Relaxed structures: Ca2CdO3

In Ca2CdO3, every Ca atom was replaced by Mg, Zn, Sr or Ba. Each began in the structure of Ca2CdO3, and the atoms and the lattice relaxed within its symmetry.

Mg2CdO3 (Immm), unstable to distortion according to a learned potential, relaxed in r2SCAN (doubtful):
{"group": "Immm", "cell": {"a": 3.001, "b": 4.069, "c": 11.953}, "sites": [["Cd", "2a", 0, 0, 0], ["Mg", "4i", 0, 0, 0.3392], ["O", "2d", 0, 0.5, 0], ["O", "4i", 0, 0, 0.1784]]}

Mg2CdO3 (Immm), unstable to distortion according to a learned potential, relaxed in PBEsol:
{"group": "Immm", "cell": {"a": 2.999, "b": 4.097, "c": 11.852}, "sites": [["Cd", "2a", 0, 0, 0], ["Mg", "4i", 0, 0, 0.341], ["O", "2d", 0, 0.5, 0], ["O", "4i", 0, 0, 0.1784]]}

Zn2CdO3 (Immm), unstable to distortion according to a learned potential, relaxed in r2SCAN (doubtful):
{"group": "Immm", "cell": {"a": 2.983, "b": 4.687, "c": 10.736}, "sites": [["Cd", "2a", 0, 0, 0], ["O", "2d", 0, 0.5, 0], ["O", "4i", 0, 0, 0.1852], ["Zn", "4i", 0, 0, 0.3537]]}

Zn2CdO3 (Immm), unstable to distortion according to a learned potential, relaxed in PBEsol:
{"group": "Immm", "cell": {"a": 2.966, "b": 4.629, "c": 10.779}, "sites": [["Cd", "2a", 0, 0, 0], ["O", "2d", 0, 0.5, 0], ["O", "4i", 0, 0, 0.1849], ["Zn", "4i", 0, 0, 0.3532]]}

Ba2CdO3 (Immm), unstable to distortion according to a learned potential, relaxed in PBEsol:
{"group": "Immm", "cell": {"a": 3.674, "b": 4.37, "c": 13.704}, "sites": [["Ba", "4i", 0, 0, 0.3493], ["Cd", "2a", 0, 0, 0], ["O", "2d", 0, 0.5, 0], ["O", "4i", 0, 0, 0.1613]]}

Sr2CdO3 (Immm), held on the lattice of Ca2CdO3, relaxed in r2SCAN:
{"group": "Immm", "cell": {"a": 3.245, "b": 4.079, "c": 12.991}, "sites": [["Cd", "2a", 0, 0, 0], ["O", "2d", 0, 0.5, 0], ["O", "4i", 0, 0, 0.1673], ["Sr", "4i", 0, 0, 0.347]]}

Sr2CdO3 (Immm), held on the lattice of Ca2CdO3, relaxed in PBEsol:
{"group": "Immm", "cell": {"a": 3.23, "b": 4.074, "c": 12.881}, "sites": [["Cd", "2a", 0, 0, 0], ["O", "2d", 0, 0.5, 0], ["O", "4i", 0, 0, 0.1678], ["Sr", "4i", 0, 0, 0.3474]]}
